Relaxed structures: CsOsF6

In CsOsF6, a fraction x of the Cs atoms was replaced by K. Every composition used one cell of 16 atoms with 2 of these sites, and the atoms and the lattice relaxed.

CsOsF6 (R-3m), spin-polarized, relaxed in r2SCAN (VASP):
{"group": "R-3m", "cell": {"a": 7.994, "c": 7.973}, "sites": [["Cs", "3a", 0, 0, 0], ["F", "18h", 0.1109, 0.2218, 0.6404], ["Os", "3b", 0, 0, 0.5]]}

CsOsF6 (R-3m), spin-polarized, relaxed in AM05 (VASP):
{"group": "R-3m", "cell": {"a": 8.205, "c": 8.232}, "sites": [["Cs", "3a", 0, 0, 0], ["F", "18h", 0.1082, 0.2164, 0.6358], ["Os", "3b", 0, 0, 0.5]]}

CsOsF6 (R-3m), spin-polarized, relaxed in mBEEF (VASP):
{"group": "R-3m", "cell": {"a": 8.005, "c": 8.114}, "sites": [["Cs", "3a", 0, 0, 0], ["F", "18h", 0.1102, 0.2204, 0.6371], ["Os", "3b", 0, 0, 0.5]]}

CsKOs2F12 (R-3m), spin-polarized, relaxed in PBEsol (GPAW):
{"group": "R-3m", "cell": {"a": 7.856, "c": 15.268}, "sites": [["Cs", "3b", 0, 0, 0.5], ["F", "18h", 0.1087, 0.5543, 0.3562], ["F", "18h", 0.1107, 0.2215, 0.1641], ["K", "3a", 0, 0, 0], ["Os", "6c", 0, 0, 0.2385]]}

CsKOs2F12 (R-3m), spin-polarized, relaxed in AM05 (VASP):
{"group": "R-3m", "cell": {"a": 8.058, "c": 15.717}, "sites": [["Cs", "3b", 0, 0, 0.5], ["F", "18h", 0.1091, 0.2183, 0.166], ["F", "18h", 0.1104, 0.2208, 0.6908], ["K", "3a", 0, 0, 0], ["Os", "6c", 0, 0, 0.2386]]}

CsKOs2F12 (R-3m), spin-polarized, relaxed in mBEEF (VASP):
{"group": "R-3m", "cell": {"a": 7.812, "c": 15.39}, "sites": [["Cs", "3b", 0, 0, 0.5], ["F", "18h", 0.1058, 0.5529, 0.3575], ["F", "18h", 0.1109, 0.5555, 0.8301], ["K", "3a", 0, 0, 0], ["Os", "6c", 0, 0, 0.2378]]}

KOsF6 (R-3m), spin-polarized, relaxed in r2SCAN (VASP):
{"group": "R-3m", "cell": {"a": 7.52, "c": 7.336}, "sites": [["F", "18h", 0.0993, 0.5496, 0.3211], ["K", "3a", 0, 0, 0], ["Os", "3b", 0, 0, 0.5]]}

KOsF6 (R-3m), spin-polarized, relaxed in PBEsol (GPAW):
{"group": "R-3m", "cell": {"a": 7.583, "c": 7.404}, "sites": [["F", "18h", 0.1027, 0.5514, 0.318], ["K", "3a", 0, 0, 0], ["Os", "3b", 0, 0, 0.5]]}

KOsF6 (R-3m), spin-polarized, relaxed in mBEEF (VASP):
{"group": "R-3m", "cell": {"a": 7.543, "c": 7.414}, "sites": [["F", "18h", 0.1009, 0.5505, 0.3184], ["K", "3a", 0, 0, 0], ["Os", "3b", 0, 0, 0.5]]}
